Computed properties of Ca2HfBiO6 (P21/c)

This crystal was modelled from Sr2HfBiO6 (P21/c) by replacing Sr by Ca.

Method
PBEsol: plane-wave DFT (GPAW), gave the structure
SevenNet-l3i5: machine-learned potential, relaxed for itself

Computing times, on virtual CPUs of a shared Intel Xeon server
Method | k-points | One run
PBEsol (GPAW) | 6×5×4 | 13 min on 8 CPUs
r2SCAN (VASP) | 6×5×4 | not given
mBEEF (VASP) | 6×5×4 | not given
SevenNet-l3i5 | n/a | 1.3 s on 1 CPU
One run is the wall time to compute the 20-atom cell from scratch, at fixed geometry with those k-points, plus any analysis of its bands, orbitals and charges, which differs between methods.

A machine-learned potential finds that this structure, once disturbed, distorts and gains at least 10 meV per atom. The density of states is a broadened average over interpolated bands, and can be 20% or more from the value at the Fermi level itself.

Structure
The crystal is monoclinic (P21/c). Its primitive cell in fractional coordinates:
a, b, c = 5.635, 5.873, 9.894 Å; α, β, γ = 90°, 124.77°, 90°
O 0.1375 0.5555 0.7601
O 0.8625 0.4445 0.2399
O 0.8625 0.0555 0.7399
O 0.1375 0.9445 0.2601
O 0.2619 0.1869 0.5608
O 0.7381 0.8131 0.4392
O 0.7381 0.6869 0.9392
O 0.2619 0.3131 0.0608
O 0.3868 0.706 0.569
O 0.6132 0.294 0.431
O 0.6132 0.206 0.931
O 0.3868 0.794 0.069
Ca 0.2637 0.5568 0.2474
Ca 0.7363 0.4432 0.7526
Ca 0.7363 0.0568 0.2526
Ca 0.2637 0.9432 0.7474
Hf 0.5 0.5 0
Hf 0.5 0 0.5
Bi 0 0.5 0.5
Bi 0 0 0

Stability
At 0 K, SevenNet-l3i5 finds it unstable, with imaginary vibration in a supercell of 80 atoms (down to 136i cm⁻¹).

Properties
Property | PBEsol | SevenNet-l3i5
Formation energy (eV/atom) | −2.617 | −2.589
Volume per atom (Å³) | 13.45 | 13.87
Bulk modulus (GPa) | n/a | 134
Density of states within 0.4 eV of E_F (states/eV per atom) | 0.22 | n/a

It has no band gap in PBEsol, and the states at the Fermi level are mainly O p and Bi s.